Tetragonal CrPt6Al from first principles

This crystal was modelled from CrPt6In (P4/mmm) by replacing In by Al.

PBEsol: plane-wave DFT (VASP), gave the structure
MACE-MPA-0: machine-learned potential, relaxed for itself
r2SCAN: meta-GGA DFT (VASP), relaxed for itself

Computing times, on virtual CPUs of a shared Intel Xeon server
Method | k-points | One run
PBEsol (VASP) | 10×10×5 | not given
OFR2 (VASP) | 10×10×5 | not given
r2SCAN (VASP) | 10×10×5 | not given
MACE-MPA-0 | n/a | under 1 s on 1 CPU
PBEsol+DMFT (w2dynamics) | 10×10×6 | 6.9 min on 8 CPUs
One run is the wall time to compute the 8-atom cell from scratch, at fixed geometry with those k-points, plus any analysis of its bands, orbitals and charges, which differs between methods. DMFT's k-points and times are for primitive cells, which can have fewer atoms, and one run covers its bands and all the iterations of its loop.

The anisotropy is the energy with the spins across an axis, as a mean over such directions, less that with them along it. Here that axis is the crystal's main axis of symmetry. It is the spin-orbit part alone, with no dipolar or shape energy, for a perfectly ordered crystal at 0 K, from the magnetic force theorem on a finer k-mesh than the one listed (in the first method, 17×17×8). In tests on 17 metals, PBEsol gave the measured sign for 16, but came within a factor of two for only 10. Bulk CrPt6Al was computed with parallel spins. At its relaxed geometry under PBEsol, one antiparallel start ends about 120 meV per magnetic atom higher, and no other order was tried.

The crystal is tetragonal, P4/mmm (No. 123), with a = 3.866 Å, c = 7.742 Å. Its sites are Cr 1a (0, 0, 0); Al 1b (0, 0, 1/2); Pt 1c (1/2, 1/2, 0), 1d (1/2, 1/2, 1/2), 4i (0, 1/2, 0.248).

Property | Method and value
Formation energy (eV/atom) | PBEsol gives −0.461, MACE-MPA-0 gives −0.468, r2SCAN gives −0.524
Spin moment per atom (μB) | PBEsol gives 0.31, r2SCAN gives 0.37
Volume per atom (Å³) | PBEsol gives 14.46, MACE-MPA-0 gives 15.09, r2SCAN gives 14.81
Magnetocrystalline anisotropy (positive for an easy axis), in meV/atom | PBEsol gives −0.055

It has no band gap in PBEsol, and the states at the Fermi level are mainly Pt d and Cr d. Dynamical mean-field theory (PBEsol+DMFT in w2dynamics; U = 4.5 eV and J = 0.7 eV on Cr d) describes the paramagnet at 600 K. Such results depend on U and J. The paramagnet is a bad metal, in which d electrons of Cr scatter too strongly to form quasiparticles, so it has no mass enhancement. It has unscreened d moments of up to 3.4 μB.

At 0 K, MACE-MPA-0 finds no imaginary vibration in a supercell of 32 atoms.